Relaxed structures: Sn3SiSe8

In Sn3SiSe8, every Se atom was replaced by S or Te. Each began in the structure of Sn3SiSe8, and the atoms and the lattice relaxed within its symmetry.

Sn3SiS8 (P-3m1), held on the lattice of Sn3SiSe8, relaxed in PBE+D3(BJ) (VASP):
{"group": "P-3m1", "cell": {"a": 3.747, "c": 24.065}, "sites": [["S", "2d", "1/3", "2/3", 0.1978], ["S", "2d", "1/3", "2/3", 0.4506], ["S", "2d", "1/3", "2/3", 0.681], ["S", "2d", "1/3", "2/3", 0.9394], ["Si", "1b", 0, 0, 0.5], ["Sn", "1a", 0, 0, 0], ["Sn", "2c", 0, 0, 0.2584]]}
